WPb3S4Se4 (R3m)

WPb3S4Se4 was built from WSn3S4Se4 (R3m; itself made from SnS2 by substitution) by replacing Sn by Pb.

How was it computed?
The geometry is from r2SCAN (VASP, 450 eV cutoff) under symmetry constraints. Values from PBEsol (GPAW) follow a separate relaxation.

Computing times, on virtual CPUs of a shared Intel Xeon server
Method | k-points | One run
r2SCAN (VASP) | 6×6×6 | not given
PBEsol (GPAW) | 6×6×6 | 2.7 min on 6 CPUs
mBEEF (VASP) | 6×6×6 | not given
SCAN (VASP) | 6×6×6 | not given
HSE06 (VASP) | 3×3×3 | not given
One run is the wall time to compute the 12-atom cell from scratch, at fixed geometry with those k-points, plus any analysis of its bands, orbitals and charges, which differs between methods.

An atom moved by 2.5 Å as the cell relaxed, so its bonds may not be those that it was built with. A machine-learned potential finds that this structure, once disturbed, distorts and gains at least 60 meV per atom. Spin-orbit coupling is left out of the properties listed below, though the crystal holds Pb and W. The formation energy's elemental references include the S8 molecule. Optical values are for the mean permittivity over polarisations, from direct transitions, broadened by 0.1 eV or more, and lack excitons, local fields and phonons. They have a k-mesh of their own, which can leave them a few per cent off. The onset of absorption is not the band gap. In tests on known crystals, it was typically 23% too low in PBEsol and 8% too low in r2SCAN.

What does the calculation predict?
Band gap (eV): r2SCAN gives 0.61, PBEsol gives 0.46
Formation energy (eV/atom): r2SCAN gives −0.362, PBEsol gives −0.277
Volume per atom (Å³): r2SCAN gives 31.22, PBEsol gives 30.03
Onset of strong absorption (10 per μm), in eV: PBEsol gives 0.68

In r2SCAN the gap is direct; the valence edge is mainly Se p; the conduction edge is mainly Se p and W d.

What is known of its stability?
At 0 K, the machine-learned potential SevenNet-l3i5 finds it unstable, with imaginary vibration at the zone centre (down to 49i cm⁻¹).

Where are the atoms?
The crystal is trigonal (R3m). Its primitive cell in fractional coordinates:
a, b, c = 8.389, 8.389, 8.389 Å; α, β, γ = 55.58°, 55.58°, 55.58°
S 0.8393 0.3968 0.3968
S 0.381 0.381 0.381
S 0.3968 0.8393 0.3968
S 0.3968 0.3968 0.8393
Se 0.3943 0.8274 0.8274
Se 0.0034 0.0034 0.0034
Se 0.8274 0.3943 0.8274
Se 0.8274 0.8274 0.3943
Pb 0.1157 0.6139 0.6139
Pb 0.6139 0.1157 0.6139
Pb 0.6139 0.6139 0.1157
W 0.5901 0.5901 0.5901